TiZrInGa (P4mm)

This crystal was derived from ScZrInGa (P4mm) by replacing Sc by Ti.

How was it computed?
We optimised the atoms and lattice with plane-wave r2SCAN in our DFT code, keeping the symmetry. For comparison we relaxed it with PBEsol (our DFT code).

Computing times, on virtual CPUs of a shared AMD EPYC server
Method | k-points | One run
r2SCAN (our DFT code) | 12×12×4 | 40 s on 1 CPU
PBEsol (our DFT code) | 12×12×4 | 22 s on 1 CPU
OFR2 (VASP) | 12×12×4 | not given
TPSS (VASP) | 12×12×4 | not given
HSE06 (our DFT code) | 10×10×3 | 55 s on 2 CPUs
HISS (our DFT code) | 10×10×3 | 56 s on 2 CPUs
One run is the wall time to compute the 4-atom cell from scratch, at fixed geometry with those k-points, plus any analysis of its bands, orbitals and charges, which differs between methods.

The plasma energy is the unscreened one, from the bands' slopes on the Fermi surface, which was sampled on a fine grid of its own, and not on the k-mesh. It is not the plasmon's energy, which is shifted by transitions between bands. Among metals that have been measured, Drude fits to optical data mostly come within 10% of such values for simple and noble metals. They are up to about 40% lower for transition metals and their compounds, and lower still for strongly correlated ones. The mean over directions is a root mean square, and can be far from the value in any one direction: here the values in the basal plane and along c differ by a factor of up to 1.8. The resistivity is only the part that phonons cause in a perfect, ordered crystal, by the Boltzmann equation with harmonic phonons and no thermal expansion. In tests, half of 74 compounds measured 1.1 to 2 times r2SCAN's value, or 1.2 to 2.1 times PBEsol's, in part from their defects. A quarter measured more, carbides often several times as much, and a few about a third less than was computed. The mean over directions is the inverse of the mean conductivity, and is near a polycrystal's value.

Where are the atoms?
Tetragonal, P4mm (No. 99), with a = 2.998 Å, c = 8.335 Å
Ti 1a (0, 0, 0.999)
Ga 1b (1/2, 1/2, 0.212)
Zr 1a (0, 0, 0.452)
In 1b (1/2, 1/2, 0.738)

What does the calculation predict?
Property | Method and value
Formation energy (eV/atom) | r2SCAN gives −0.444, PBEsol gives −0.425
Volume per atom (Å³) | r2SCAN gives 18.73, PBEsol gives 18.23
Resistivity from phonons at 300 K (mean over directions), in μΩ cm | r2SCAN gives 20.1, PBEsol gives 20.7
Drude plasma energy (mean over directions), in eV | r2SCAN gives 4.16, PBEsol gives 4.10

It has no band gap in r2SCAN, and the states at the Fermi level are mainly Ti d and Zr d. It has none in HSE06 or HISS either.

What is known of its stability?
At 0 K, r2SCAN finds no imaginary vibration in a supercell of 128 atoms, though the machine-learned potential SevenNet-l3i5 finds a vibration that is very soft or unstable.